Orthorhombic K3Ca2SbO6 from first principles

The starting structure is that of Na3Ca2BiO6 (Fddd), with Na replaced by K and Bi replaced by Sb.

How was it computed?
VASP relaxed the cell in PBEsol, with PBE PAW potentials (O, K_sv, Ca_sv, Sb), a 520 eV cutoff, Gaussian smearing of 0.02 eV. A copy was also relaxed with the machine-learned potential MACE-MPA-0+D3(BJ).

Computing times, on virtual CPUs of a shared server
Method | k-points | One run
PBEsol (VASP) | 4×4×4 | 3.6 min on 4 CPUs
MACE-MPA-0+D3(BJ) | n/a | under 1 s on 1 CPU
One run is the wall time to compute the 24-atom cell from scratch, at fixed geometry with those k-points, plus any analysis of its bands, orbitals and charges, which differs between methods.

Where are the atoms?
Orthorhombic, Fddd (No. 70, origin choice 1), with a = 7.193 Å, b = 9.823 Å, c = 20.090 Å
O 32h (0.196, 0.013, 0.0735), 16f (0, 0.210, 0)
K 16g (0, 0, 0.3415), 8b (0, 0, 1/2)
Ca 16g (0, 0, 0.1693)
Sb 8a (0, 0, 0)

K has 6 O at 2.60 to 2.85 Å; Ca has 6 O at 2.37 to 2.45 Å; Sb has 6 O at 2.04 to 2.06 Å.

What does the calculation predict?
Property | PBEsol | MACE-MPA-0+D3(BJ)
Band gap (eV) | 2.84 | n/a
Formation energy (eV/atom) | −2.135 | −2.298
Volume per atom (Å³) | 14.79 | 14.98
Bulk modulus (GPa) | n/a | 78
Harmonic-mean electron mass (m_e) | 0.440 | n/a

In PBEsol the gap is indirect; the valence edge is mainly O p.

What is known of its stability?
At 0 K, MACE-MPA-0+D3(BJ) finds no imaginary vibration at the zone centre.